Relaxed structures: Mg3S2Se

Biaxial strain was applied to Mg3S2Se in the (11-20) plane. Positive strain is tensile. Indices refer to the conventional cell of the ordered crystal (P-3m1). On the cubic axes of the simpler crystal in which S and Se aren't told apart, (11-20) is of the type {110}. The atoms and the rest of the lattice relaxed, so that the only stress is the imposed one.

Mg3S2Se (P-3m1), -2% biaxial strain in the (11-20) plane, relaxed in LDA (VASP):
{"group": "C2/m", "cell": {"a": 6.267, "b": 3.737, "c": 8.864, "beta": 90.0}, "sites": [["Mg", "2a", 0, 0, 0], ["Mg", "4i", 0.1656, 0.5, 0.3242], ["S", "4i", 0.1673, 0.5, 0.8378], ["Se", "2c", 0, 0, 0.5]]}

Mg3S2Se (P-3m1), -1% biaxial strain in the (11-20) plane, relaxed in LDA (VASP):
{"group": "C2/m", "cell": {"a": 6.331, "b": 3.714, "c": 8.955, "beta": 90.0}, "sites": [["Mg", "2a", 0, 0, 0], ["Mg", "4i", 0.1661, 0.5, 0.3243], ["S", "4i", 0.167, 0.5, 0.8378], ["Se", "2c", 0, 0, 0.5]]}

Mg3S2Se (P-3m1), +1% biaxial strain in the (11-20) plane, relaxed in LDA (VASP):
{"group": "C2/m", "cell": {"a": 6.459, "b": 3.672, "c": 9.135, "beta": 90.0}, "sites": [["Mg", "2a", 0, 0, 0], ["Mg", "4i", 0.1673, 0.5, 0.3244], ["S", "4i", 0.1663, 0.5, 0.8377], ["Se", "2c", 0, 0, 0.5]]}

Mg3S2Se (P-3m1), +2% biaxial strain in the (11-20) plane, relaxed in LDA (VASP):
{"group": "C2/m", "cell": {"a": 6.523, "b": 3.653, "c": 9.226, "beta": 90.0}, "sites": [["Mg", "2a", 0, 0, 0], ["Mg", "4i", 0.168, 0.5, 0.3245], ["S", "4i", 0.166, 0.5, 0.8377], ["Se", "2c", 0, 0, 0.5]]}

Mg3S2Se (P-3m1), +2% biaxial strain in the (11-20) plane, other dimensions held, relaxed in LDA (VASP):
{"group": "C2/m", "cell": {"a": 6.523, "b": 3.692, "c": 9.226, "beta": 90.0}, "sites": [["Mg", "2a", 0, 0, 0], ["Mg", "4i", 0.1675, 0.5, 0.3245], ["S", "4i", 0.1662, 0.5, 0.8377], ["Se", "2c", 0, 0, 0.5]]}
